Computed properties of Sr2Ga2Ge (C2/m)

The starting structure is a calculated one from the Alexandria database (agm003402759).

How was it computed?
Structure relaxed by r2SCAN in our DFT code. Relaxed separately: PBEsol (our DFT code) and the machine-learned potential PET-MAD-S 1.6.

Computing times, on virtual CPUs of a shared AMD EPYC server
Method | k-points | One run
r2SCAN (our DFT code) | 8×8×3 | 88 s on 2 CPUs
r2SCAN (GPAW) | 8×8×3 | not given
PBEsol (our DFT code) | 8×8×3 | 77 s on 1 CPU
r2SCAN (our DFT code, second run) | 8×8×3 | 71 s on 1 CPU
HSE06 (our DFT code) | 8×8×3 | 51 s on 8 CPUs
PET-MAD-S 1.6 | n/a | under 1 s on 1 CPU
One run is the wall time to compute the 10-atom cell from scratch, at fixed geometry with those k-points, plus any analysis of its bands, orbitals and charges, which differs between methods.

The density of states is a broadened average over interpolated bands, and can be 20% or more from the value at the Fermi level itself.

Where are the atoms?
The crystal is monoclinic (C2/m). Its primitive cell in fractional coordinates:
a, b, c = 6.406, 6.406, 11.481 Å; α, β, γ = 111.57°, 111.57°, 38.65°
Ga 0.0272 0.0272 0.9099
Ga 0.9728 0.9728 0.0901
Ga 0.3802 0.3802 0.3818
Ga 0.6198 0.6198 0.6182
Ge 0.4311 0.4311 0.1833
Ge 0.5689 0.5689 0.8167
Sr 0.1016 0.1016 0.3975
Sr 0.8984 0.8984 0.6025
Sr 0.2888 0.2888 0.8561
Sr 0.7112 0.7112 0.1439

What does the calculation predict?
Formation energy (eV/atom): r2SCAN gives −0.589, PBEsol gives −0.526, PET-MAD-S 1.6 gives −0.595
Volume per atom (Å³): r2SCAN gives 27.10, PBEsol gives 26.32, PET-MAD-S 1.6 gives 27.04
Bulk modulus (GPa): PBEsol gives 42, PET-MAD-S 1.6 gives 41
Density of states at E_F (states/eV per atom): r2SCAN gives 0.31, PBEsol gives 0.38
Shear modulus (GPa): PBEsol gives 30, PET-MAD-S 1.6 gives 30
Debye temperature from elasticity (K): PBEsol gives 275, PET-MAD-S 1.6 gives 276

It has no band gap in r2SCAN. It has none in HSE06 either.

What is known of its stability?
At 0 K, PBEsol finds no imaginary vibration at the zone centre.